Relaxed structures: GaAl4P5

Films of GaAl4P5 with (100) faces were cut to different thicknesses. Each has the bulk's composition, and bare surfaces. Indices refer to the conventional cell of the ordered crystal (I-4m2). On the cubic axes of the simpler crystal in which Al and Ga aren't told apart, (100) is of the type {110}. The in-plane lattice was held at the bulk's, and all atoms relaxed.

The (100) surface of GaAl4P5 (I-4m2), 3.9 Å film, relaxed in PBE (VASP):
20
Lattice="3.8961 0 0 0 27.4904 0 0 0 14.948" pbc="T T F"
P 0 4.513 6.23
P 0 9.662 6.206
P 0 20.841 6.225
P 0 15.485 6.458
P 0 26.226 6.521
Al 1.948 10.626 7.058
Al 1.948 5.364 7.21
Al 1.948 21.706 7.197
Ga 1.948 27.247 7.317
Al 1.948 16.4 7.363
Al 0 2.654 7.585
Ga 0 13.501 7.631
Al 0 19.109 7.738
Al 0 7.961 7.751
Al 0 24.371 7.89
P 1.948 12.481 8.427
P 1.948 1.739 8.49
P 1.948 7.096 8.723
P 1.948 18.258 8.718
P 1.948 23.407 8.743

The (100) surface of GaAl4P5 (I-4m2), 5.8 Å film, relaxed in PBE (VASP):
30
Lattice="3.8961 0 0 0 27.4904 0 0 0 16.8961" pbc="T T F"
P 0 4.14 6.319
P 0 9.637 6.319
P 0 15.125 6.291
P 0 20.602 6.32
P 0 26.096 6.318
Al 1.948 16.286 6.847
Al 1.948 5.298 6.873
Al 1.948 10.795 6.869
Al 1.948 21.758 6.873
Ga 1.948 27.278 6.874
P 1.948 1.582 8.448
Al 0 2.995 8.448
P 1.948 7.077 8.448
Al 0 8.492 8.448
P 1.948 12.566 8.448
Ga 0 13.993 8.448
P 1.948 18.04 8.448
Al 0 19.456 8.448
P 1.948 23.538 8.448
Al 0 24.951 8.448
Al 1.948 5.298 10.023
Al 1.948 10.795 10.028
Al 1.948 16.286 10.049
Al 1.948 21.758 10.023
Ga 1.948 27.278 10.022
P 0 4.14 10.577
P 0 9.637 10.577
P 0 15.125 10.605
P 0 20.602 10.576
P 0 26.096 10.578

The (100) surface of GaAl4P5 (I-4m2), 7.8 Å film, relaxed in PBE (VASP):
40
Lattice="3.8961 0 0 0 27.4904 0 0 0 18.8441" pbc="T T F"
P 0 4.16 6.27
P 0 9.642 6.33
P 0 15.106 6.337
P 0 20.58 6.313
P 0 26.098 6.266
Ga 1.948 27.228 6.923
Al 1.948 5.251 6.954
Al 1.948 10.738 7.002
Al 1.948 16.217 6.999
Al 1.948 21.687 6.972
Al 0 2.904 8.279
Al 0 8.397 8.347
Al 0 24.87 8.299
P 1.948 1.526 8.438
Ga 0 13.888 8.39
Al 0 19.37 8.351
P 1.948 7.014 8.497
P 1.948 12.497 8.545
P 1.948 17.989 8.532
P 1.948 23.488 8.468
P 0 4.244 10.312
P 0 20.759 10.347
P 0 26.242 10.299
P 0 9.743 10.376
P 0 15.272 10.406
Ga 1.948 0.142 10.454
Al 1.948 5.625 10.494
Al 1.948 11.124 10.545
Al 1.948 22.143 10.498
Al 1.948 16.649 10.565
Al 0 2.472 11.845
Al 0 24.483 11.842
Al 0 7.941 11.872
Ga 0 13.483 11.921
Al 0 18.996 11.89
P 1.948 1.361 12.507
P 1.948 6.835 12.531
P 1.948 23.387 12.514
P 1.948 12.352 12.578
P 1.948 17.906 12.574
